Relaxed structures: NbWS3Te

In NbWS3Te, one S atom in 12 (site 2 of 3) was replaced by P, Cl or As. All runs used one cell of 24 atoms, in which the atoms and the lattice relaxed.

P substituting for S (site 2 of 3) in NbWS3Te (P3m1), 1 in 12, relaxed in PBE+D3(BJ) (GPAW):
{"group": "P3m1", "cell": {"a": 6.509, "c": 12.646}, "sites": [["Nb", "1a", 0, 0, 0.774], ["Nb", "3d", 0.0009, 0.5004, 0.7744], ["P", "1c", "2/3", "1/3", 0.8946], ["S", "1a", 0, 0, 0.1193], ["S", "1a", 0, 0, 0.3629], ["S", "3d", 0.0003, 0.5001, 0.3632], ["S", "3d", 0.1654, 0.3307, 0.8953], ["S", "3d", 0.5005, 0.001, 0.1193], ["Te", "1c", "2/3", "1/3", 0.6098], ["Te", "3d", 0.167, 0.3341, 0.606], ["W", "1c", "2/3", "1/3", 0.2416], ["W", "3d", 0.1667, 0.3334, 0.2411]]}

Cl substituting for S (site 2 of 3) in NbWS3Te (P3m1), 1 in 12, relaxed in PBE+D3(BJ) (GPAW):
{"group": "P3m1", "cell": {"a": 6.561, "c": 12.592}, "sites": [["Cl", "1c", "2/3", "1/3", 0.8945], ["Nb", "1a", 0, 0, 0.7686], ["Nb", "3d", 0.0209, 0.5105, 0.77], ["S", "1a", 0, 0, 0.121], ["S", "1a", 0, 0, 0.3643], ["S", "3d", 0.0008, 0.5004, 0.121], ["S", "3d", 0.164, 0.3281, 0.8928], ["S", "3d", 0.5003, 0.0005, 0.3643], ["Te", "1c", "2/3", "1/3", 0.6164], ["Te", "3d", 0.1679, 0.3358, 0.607], ["W", "1c", "2/3", "1/3", 0.2422], ["W", "3d", 0.1667, 0.3333, 0.2426]]}

As substituting for S (site 2 of 3) in NbWS3Te (P3m1), 1 in 12, relaxed in PBE+D3(BJ) (GPAW):
{"group": "P3m1", "cell": {"a": 6.463, "c": 12.779}, "sites": [["As", "1c", "2/3", "1/3", 0.9096], ["Nb", "1a", 0, 0, 0.774], ["Nb", "3d", 0.0008, 0.5004, 0.7724], ["S", "1a", 0, 0, 0.1202], ["S", "1a", 0, 0, 0.3626], ["S", "3d", 0.0004, 0.5002, 0.363], ["S", "3d", 0.1662, 0.3325, 0.8947], ["S", "3d", 0.5004, 0.0009, 0.1205], ["Te", "1c", "2/3", "1/3", 0.6057], ["Te", "3d", 0.1666, 0.3332, 0.6033], ["W", "1c", "2/3", "1/3", 0.2421], ["W", "3d", 0.1667, 0.3333, 0.2415]]}
